Computed properties of ZrPtIn (P-62m)

ZrPtIn was modelled from ZrPtAl (P-62m) by replacing Al by In.

Our DFT code relaxed the cell in PBEsol, with our DFT code's soft PAW datasets, plane waves to 420 eV, Gaussian smearing of 0.1 eV. A copy was also relaxed with the hybrid HSE06 (our DFT code), the machine-learned potential SevenNet-0 and r2SCAN (our DFT code).

Computing times, on virtual CPUs of a shared AMD EPYC server
Method | k-points | One run
PBEsol (our DFT code) | 5×5×8 | 30 s on 1 CPU
r2SCAN (our DFT code) | 5×5×8 | 34 s on 1 CPU
HSEsol (our DFT code) | 5×5×8 | 64 s on 6 CPUs
HSE06 (our DFT code) | 5×5×8 | 1.7 min on 6 CPUs
RPA@r2SCAN (VASP) | n/a | not given
SevenNet-0 | n/a | under 1 s on 1 CPU
One run is the wall time to compute the 9-atom cell from scratch, at fixed geometry with those k-points, plus any analysis of its bands, orbitals and charges, which differs between methods. The RPA's time for a cell covers about twenty starts of its program, on the primitive cell and several k-meshes, which count as one run.

A machine-learned potential finds that this structure, once disturbed, distorts and gains at least 12 meV per atom. HSE06 tends to make a metal's bands too wide and its moments too large, so a GGA is often nearer to measurement. The density of states is a broadened average over interpolated bands, and can be 20% or more from the value at the Fermi level itself.

The crystal is hexagonal (P-62m). Its primitive cell in extended XYZ format, in Å:
9
Lattice="7.4119 0 0 -3.7059 6.4189 0 0 0 3.6186" pbc="T T T"
In -0.996 1.726 1.809
In 1.993 0 1.809
In 2.71 4.693 1.809
Zr -2.233 3.867 0
Zr 4.465 0 0
Zr 1.473 2.552 0
Pt 0 0 0
Pt 3.706 2.14 1.809
Pt 0 4.279 1.809

Property | Method and value
Formation energy (eV/atom) | PBEsol gives −0.834, HSE06 gives −0.979, SevenNet-0 gives −0.794, r2SCAN gives −0.925
Volume per atom (Å³) | PBEsol gives 19.13, HSE06 gives 19.44, SevenNet-0 gives 20.00, r2SCAN gives 19.57
Bulk modulus (GPa) | PBEsol gives 157, r2SCAN gives 154
Density of states at E_F (states/eV per atom) | PBEsol gives 0.31, HSE06 gives 0.20, r2SCAN gives 0.25
Shear modulus (GPa) | PBEsol gives 67, r2SCAN gives 67
Debye temperature from elasticity (K) | PBEsol gives 298, r2SCAN gives 301
Highest phonon at Γ (cm⁻¹) | PBEsol gives 209, HSE06 gives 212, SevenNet-0 gives 167, r2SCAN gives 206

It has no band gap in PBEsol. It has none in HSEsol or HSE06 either.

At 0 K, PBEsol finds no imaginary vibration at the zone centre, though SevenNet-0 finds it unstable against strain. The RPA's numerical error is about 5 meV per atom in a crystal with a clear gap and 15 in one without, or at times three times that, so it doesn't resolve smaller differences. In RPA@r2SCAN (VASP), at the PBEsol geometry and so with some strain energy, this crystal's formation energy from the elements is −0.878 eV/atom.